Relaxed structures: MgHg

In MgHg, every Hg atom was replaced by Sr or Ag. Each began in the structure of MgHg, and the atoms and the lattice relaxed within its symmetry.

MgHg (Pm-3m), relaxed in PBEsol (VASP):
{"group": "Pm-3m", "cell": {"a": 3.437}, "sites": [["Hg", "1a", 0, 0, 0], ["Mg", "1b", 0.5, 0.5, 0.5]]}

MgHg (Pm-3m), relaxed in LDA (GPAW):
{"group": "Pm-3m", "cell": {"a": 3.395}, "sites": [["Hg", "1a", 0, 0, 0], ["Mg", "1b", 0.5, 0.5, 0.5]]}

MgSr (Pm-3m), relaxed in PBEsol (VASP):
{"group": "Pm-3m", "cell": {"a": 4.13}, "sites": [["Mg", "1b", 0.5, 0.5, 0.5], ["Sr", "1a", 0, 0, 0]]}

MgAg (Pm-3m), held on the lattice of MgHg, relaxed in PBEsol (VASP):
{"group": "Pm-3m", "cell": {"a": 3.437}, "sites": [["Ag", "1a", 0, 0, 0], ["Mg", "1b", 0.5, 0.5, 0.5]]}

MgAg (Pm-3m), held on the lattice of MgHg, relaxed in LDA (GPAW):
{"group": "Pm-3m", "cell": {"a": 3.394}, "sites": [["Ag", "1a", 0, 0, 0], ["Mg", "1b", 0.5, 0.5, 0.5]]}
